GdTeSe2O (P4/nmm)

This crystal was derived from LaTeSe2O (P4/nmm) by replacing La by Gd.

We optimised the atoms and lattice with plane-wave PBEsol, keeping the symmetry. For comparison we relaxed it with the hybrid HSE06 and the machine-learned potential SevenNet-l3i5.

Computing times, on virtual CPUs of a shared AMD EPYC server
Method | k-points | One run
PBEsol | 8×8×3 | 98 s on 2 CPUs
r2SCAN | 8×8×3 | 96 s on 2 CPUs
HSE06 | 8×8×3 | 3.4 min on 16 CPUs
SevenNet-l3i5 | n/a | under 1 s on 1 CPU
One run is the wall time to compute the 10-atom cell from scratch, at fixed geometry with those k-points, plus any analysis of its bands, orbitals and charges, which differs between methods.

PBEsol: Without U the 4f levels lie too near the Fermi level. HSE06: An open 4f shell can settle in one of several states, which need not be the lowest. HSE06 tends to make a metal's bands too wide and its moments too large, so a GGA is often nearer to measurement. Bulk GdTeSe2O was computed with parallel spins. At its relaxed geometry under PBEsol, the lower of two antiparallel starts ends within 15 meV per magnetic atom, so the true order is left open.

The crystal is tetragonal (P4/nmm). Its primitive cell in JSON:
{"lattice_angstrom": [[4.0136, 0.0, 0.0], [0.0, 4.0136, 0.0], [0.0, 0.0, 13.5877]], "species": ["O", "O", "Se", "Se", "Se", "Se", "Te", "Te", "Gd", "Gd"], "fractional": [[0.0, 0.0, 0.0], [0.5, 0.5, 0.0], [0.5, 0.0, 0.389], [0.0, 0.5, 0.611], [0.5, 0.0, 0.8117], [0.0, 0.5, 0.1883], [0.5, 0.0, 0.6226], [0.0, 0.5, 0.3774], [0.5, 0.0, 0.082], [0.0, 0.5, 0.918]]}

Property | PBEsol | HSE06 | SevenNet-l3i5
Formation energy (eV/atom) | −1.572 | −1.562 | −1.511
Spin moment per atom (μB) | 1.40 | 1.40 | n/a
Volume per atom (Å³) | 21.89 | 22.49 | 22.90
Bulk modulus (GPa) | n/a | n/a | 59

It has no band gap in PBEsol, and the states at the Fermi level are mainly Te p and Se p. It has none in HSE06 either.

At 0 K, PBEsol finds no imaginary vibration at the zone centre.